Tetragonal Zr2HF from first principles

Zr2HF was derived from Ti2HF (P-4m2; itself made from TiH by substitution) by replacing Ti by Zr.

Method
We optimised the atoms and lattice with plane-wave PBE in Quantum ESPRESSO, keeping the symmetry. For comparison we relaxed it with the machine-learned potential MACE-MPA-0 and PBEsol (GPAW).

Computing times, on virtual CPUs of a shared server
Method | k-points | One run
PBE (Quantum ESPRESSO) | 12×12×7 | 80 s on 1 CPU
PBEsol (GPAW) | 12×12×7 | not given
r2SCAN (VASP) | 12×12×7 | not given
MACE-MPA-0 | n/a | under 1 s on 1 CPU
One run is the wall time to compute the 4-atom cell from scratch, at fixed geometry with those k-points, plus any analysis of its bands, orbitals and charges, which differs between methods.

A machine-learned potential finds that this structure, once disturbed, distorts and gains at least 49 meV per atom. The density of states is a broadened average over interpolated bands, and can be 20% or more from the value at the Fermi level itself. The Fermi velocity is from interpolated bands, which at times puts it 10 to 20% too low.

Structure
data_Zr2HF
_symmetry_space_group_name_H-M 'P-4m2'
_symmetry_Int_Tables_number 115
_cell_length_a 3.275
_cell_length_b 3.275
_cell_length_c 5.453
_cell_angle_alpha 90
_cell_angle_beta 90
_cell_angle_gamma 90
loop_
_atom_site_label
_atom_site_fract_x
_atom_site_fract_y
_atom_site_fract_z
H1 0 0 0.5
F1 0 0 0
Zr1 0.5 0 0.286

Properties
Property | PBE | MACE-MPA-0 | PBEsol
Formation energy (eV/atom) | −1.184 | n/a | −1.248
Volume per atom (Å³) | 14.62 | 14.92 | 14.02
Bulk modulus (GPa) | n/a | 122 | n/a
Density of states at E_F (states/eV per atom) | 0.50 | n/a | 0.47
Mean Fermi velocity (10⁵ m/s) | 3.3 | n/a | 3.5

It has no band gap in PBE, and the states at the Fermi level are mainly Zr d.

Stability
At 0 K, MACE-MPA-0 finds it unstable, with imaginary vibration in a supercell of 32 atoms (down to 78i cm⁻¹).